Relaxed structures: SrTi2ZrO6

Hydrostatic pressure was applied to SrTi2ZrO6. The atoms and the lattice relaxed at each pressure.

SrTi2ZrO6 (P4/mmm), at 4 GPa, relaxed in PBEsol (VASP):
{"group": "P4/mmm", "cell": {"a": 3.833, "c": 7.604}, "sites": [["O", "1a", 0, 0, 0], ["O", "1b", 0, 0, 0.5], ["O", "4i", 0, 0.5, 0.2763], ["Sr", "1c", 0.5, 0.5, 0], ["Ti", "2g", 0, 0, 0.2555], ["Zr", "1d", 0.5, 0.5, 0.5]]}

SrTi2ZrO6 (P4/mmm), at 8 GPa, relaxed in PBEsol (VASP):
{"group": "P4/mmm", "cell": {"a": 3.809, "c": 7.562}, "sites": [["O", "1a", 0, 0, 0], ["O", "1b", 0, 0, 0.5], ["O", "4i", 0, 0.5, 0.2758], ["Sr", "1c", 0.5, 0.5, 0], ["Ti", "2g", 0, 0, 0.2549], ["Zr", "1d", 0.5, 0.5, 0.5]]}

SrTi2ZrO6 (P4/mmm), at 12 GPa, relaxed in PBEsol (VASP):
{"group": "P4/mmm", "cell": {"a": 3.786, "c": 7.524}, "sites": [["O", "1a", 0, 0, 0], ["O", "1b", 0, 0, 0.5], ["O", "4i", 0, 0.5, 0.2755], ["Sr", "1c", 0.5, 0.5, 0], ["Ti", "2g", 0, 0, 0.2544], ["Zr", "1d", 0.5, 0.5, 0.5]]}
